Relaxed structures: TaB2

In TaB2, one B atom in 16 was replaced by Br or Te. All runs used one cell of 24 atoms, in which the atoms and the lattice relaxed.

TaB2 (P6/mmm), relaxed in SG4 (VASP):
{"group": "P6/mmm", "cell": {"a": 3.085, "c": 3.291}, "sites": [["B", "2d", "1/3", "2/3", 0.5], ["Ta", "1a", 0, 0, 0]]}

TaB2 (P6/mmm), relaxed in HSEsol (our DFT code):
{"group": "P6/mmm", "cell": {"a": 3.074, "c": 3.28}, "sites": [["B", "2d", "1/3", "2/3", 0.5], ["Ta", "1a", 0, 0, 0]]}

Br substituting for B in TaB2 (P6/mmm), 1 in 16, relaxed in r2SCAN (our DFT code):
{"group": "P3m1", "cell": {"a": 6.281, "c": 7.192}, "sites": [["B", "1a", 0, 0, 0.7612], ["B", "1c", "2/3", "1/3", 0.2511], ["B", "1c", "2/3", "1/3", 0.7734], ["B", "3d", 0.1652, 0.3305, 0.7405], ["B", "3d", 0.2335, 0.4669, 0.1957], ["B", "3d", 0.5029, 0.0058, 0.7503], ["B", "3d", 0.5051, 0.0102, 0.2754], ["Br", "1a", 0, 0, 0.3195], ["Ta", "1b", "1/3", "2/3", 0.4996], ["Ta", "1b", "1/3", "2/3", 0.9234], ["Ta", "3d", 0.3446, 0.1723, 0.9854], ["Ta", "3d", 0.36, 0.18, 0.5398]]}

Br substituting for B in TaB2 (P6/mmm), 1 in 16, relaxed in PBEsol (our DFT code):
{"group": "P3m1", "cell": {"a": 6.255, "c": 7.127}, "sites": [["B", "1a", 0, 0, 0.7597], ["B", "1c", "2/3", "1/3", 0.2529], ["B", "1c", "2/3", "1/3", 0.7717], ["B", "3d", 0.1651, 0.3302, 0.7412], ["B", "3d", 0.2333, 0.4665, 0.1968], ["B", "3d", 0.5031, 0.0063, 0.7496], ["B", "3d", 0.5056, 0.0112, 0.2768], ["Br", "1a", 0, 0, 0.3115], ["Ta", "1b", "1/3", "2/3", 0.5012], ["Ta", "1b", "1/3", "2/3", 0.9237], ["Ta", "3d", 0.3448, 0.1724, 0.9892], ["Ta", "3d", 0.3573, 0.1786, 0.5361]]}

Br substituting for B in TaB2 (P6/mmm), 1 in 16, relaxed in SG4 (VASP):
{"group": "P3m1", "cell": {"a": 6.255, "c": 7.121}, "sites": [["B", "1a", 0, 0, 0.7594], ["B", "1c", "2/3", "1/3", 0.2532], ["B", "1c", "2/3", "1/3", 0.7711], ["B", "3d", 0.165, 0.3301, 0.7414], ["B", "3d", 0.2331, 0.4663, 0.1974], ["B", "3d", 0.5032, 0.0064, 0.7495], ["B", "3d", 0.5057, 0.0114, 0.2768], ["Br", "1a", 0, 0, 0.3092], ["Ta", "1b", "1/3", "2/3", 0.5019], ["Ta", "1b", "1/3", "2/3", 0.924], ["Ta", "3d", 0.3448, 0.1724, 0.9898], ["Ta", "3d", 0.3564, 0.1782, 0.5353]]}

Br substituting for B in TaB2 (P6/mmm), 1 in 16, relaxed in r2SCAN+SOC (our DFT code):
{"group": "P3m1", "cell": {"a": 6.276, "c": 7.201}, "sites": [["B", "1a", 0, 0, 0.761], ["B", "1c", "2/3", "1/3", 0.2505], ["B", "1c", "2/3", "1/3", 0.7736], ["B", "3d", 0.1652, 0.3304, 0.7406], ["B", "3d", 0.2334, 0.4668, 0.1954], ["B", "3d", 0.5029, 0.0058, 0.7504], ["B", "3d", 0.5052, 0.0103, 0.2756], ["Br", "1a", 0, 0, 0.3204], ["Ta", "1b", "1/3", "2/3", 0.4991], ["Ta", "1b", "1/3", "2/3", 0.9235], ["Ta", "3d", 0.3443, 0.1721, 0.985], ["Ta", "3d", 0.3602, 0.1801, 0.5402]]}

Br substituting for B in TaB2 (P6/mmm), 1 in 16, relaxed in HSE06 (our DFT code):
{"group": "P3m1", "cell": {"a": 6.262, "c": 7.183}, "sites": [["B", "1a", 0, 0, 0.7615], ["B", "1c", "2/3", "1/3", 0.2502], ["B", "1c", "2/3", "1/3", 0.7736], ["B", "3d", 0.1654, 0.3308, 0.7404], ["B", "3d", 0.2327, 0.4654, 0.1947], ["B", "3d", 0.503, 0.006, 0.7501], ["B", "3d", 0.5051, 0.0102, 0.276], ["Br", "1a", 0, 0, 0.3201], ["Ta", "1b", "1/3", "2/3", 0.4989], ["Ta", "1b", "1/3", "2/3", 0.923], ["Ta", "3d", 0.3453, 0.1727, 0.9871], ["Ta", "3d", 0.3595, 0.1797, 0.5391]]}

Br substituting for B in TaB2 (P6/mmm), 1 in 16, relaxed in HSEsol (our DFT code):
{"group": "P3m1", "cell": {"a": 6.238, "c": 7.123}, "sites": [["B", "1a", 0, 0, 0.7609], ["B", "1c", "2/3", "1/3", 0.2508], ["B", "1c", "2/3", "1/3", 0.7732], ["B", "3d", 0.1653, 0.3307, 0.7404], ["B", "3d", 0.2329, 0.4657, 0.1954], ["B", "3d", 0.5031, 0.0062, 0.7499], ["B", "3d", 0.5052, 0.0105, 0.2767], ["Br", "1a", 0, 0, 0.3175], ["Ta", "1b", "1/3", "2/3", 0.5], ["Ta", "1b", "1/3", "2/3", 0.923], ["Ta", "3d", 0.3452, 0.1726, 0.9879], ["Ta", "3d", 0.3591, 0.1795, 0.5378]]}

Te substituting for B in TaB2 (P6/mmm), 1 in 16, relaxed in r2SCAN (our DFT code):
{"group": "P-6m2", "cell": {"a": 6.353, "c": 7.016}, "sites": [["B", "1b", 0, 0, 0.5], ["B", "1e", "2/3", "1/3", 0], ["B", "1f", "2/3", "1/3", 0.5], ["B", "3j", 0.1981, 0.3962, 0], ["B", "3j", 0.5022, 0.0045, 0], ["B", "3k", 0.0026, 0.5013, 0.5], ["B", "3k", 0.1668, 0.3336, 0.5], ["Ta", "2h", "1/3", "2/3", 0.2781], ["Ta", "6n", 0.3476, 0.1738, 0.2885], ["Te", "1a", 0, 0, 0]]}

Te substituting for B in TaB2 (P6/mmm), 1 in 16, relaxed in PBEsol (our DFT code):
{"group": "P-6m2", "cell": {"a": 6.335, "c": 6.935}, "sites": [["B", "1b", 0, 0, 0.5], ["B", "1e", "2/3", "1/3", 0], ["B", "1f", "2/3", "1/3", 0.5], ["B", "3j", 0.1996, 0.3991, 0], ["B", "3j", 0.5032, 0.0064, 0], ["B", "3k", 0.002, 0.501, 0.5], ["B", "3k", 0.1667, 0.3335, 0.5], ["Ta", "2h", "1/3", "2/3", 0.2751], ["Ta", "6n", 0.3494, 0.1747, 0.2831], ["Te", "1a", 0, 0, 0]]}

Te substituting for B in TaB2 (P6/mmm), 1 in 16, relaxed in SG4 (VASP):
{"group": "P-6m2", "cell": {"a": 6.337, "c": 6.931}, "sites": [["B", "1b", 0, 0, 0.5], ["B", "1e", "2/3", "1/3", 0], ["B", "1f", "2/3", "1/3", 0.5], ["B", "3j", 0.1997, 0.3994, 0], ["B", "3j", 0.5033, 0.0066, 0], ["B", "3k", 0.002, 0.501, 0.5], ["B", "3k", 0.1667, 0.3334, 0.5], ["Ta", "2h", "1/3", "2/3", 0.2748], ["Ta", "6n", 0.3494, 0.1747, 0.2824], ["Te", "1a", 0, 0, 0]]}

Te substituting for B in TaB2 (P6/mmm), 1 in 16, relaxed in r2SCAN+SOC (our DFT code):
{"group": "P-6m2", "cell": {"a": 6.348, "c": 7.031}, "sites": [["B", "1b", 0, 0, 0.5], ["B", "1e", "2/3", "1/3", 0], ["B", "1f", "2/3", "1/3", 0.5], ["B", "3j", 0.1982, 0.3964, 0], ["B", "3j", 0.5023, 0.0046, 0], ["B", "3k", 0.0026, 0.5013, 0.5], ["B", "3k", 0.1668, 0.3335, 0.5], ["Ta", "2h", "1/3", "2/3", 0.2784], ["Ta", "6n", 0.3472, 0.1736, 0.2894], ["Te", "1a", 0, 0, 0]]}

Te substituting for B in TaB2 (P6/mmm), 1 in 16, relaxed in HSE06 (our DFT code):
{"group": "P-6m2", "cell": {"a": 6.342, "c": 6.992}, "sites": [["B", "1b", 0, 0, 0.5], ["B", "1e", "2/3", "1/3", 0], ["B", "1f", "2/3", "1/3", 0.5], ["B", "3j", 0.1974, 0.3947, 0], ["B", "3j", 0.5023, 0.0046, 0], ["B", "3k", 0.0023, 0.5012, 0.5], ["B", "3k", 0.1668, 0.3337, 0.5], ["Ta", "2h", "1/3", "2/3", 0.2781], ["Ta", "6n", 0.3469, 0.1735, 0.2887], ["Te", "1a", 0, 0, 0]]}

Te substituting for B in TaB2 (P6/mmm), 1 in 16, relaxed in HSEsol (our DFT code):
{"group": "P-6m2", "cell": {"a": 6.318, "c": 6.927}, "sites": [["B", "1b", 0, 0, 0.5], ["B", "1e", "2/3", "1/3", 0], ["B", "1f", "2/3", "1/3", 0.5], ["B", "3j", 0.1971, 0.3941, 0], ["B", "3j", 0.5025, 0.005, 0], ["B", "3k", 0.0021, 0.5011, 0.5], ["B", "3k", 0.1668, 0.3335, 0.5], ["Ta", "2h", "1/3", "2/3", 0.2773], ["Ta", "6n", 0.3476, 0.1738, 0.2868], ["Te", "1a", 0, 0, 0]]}
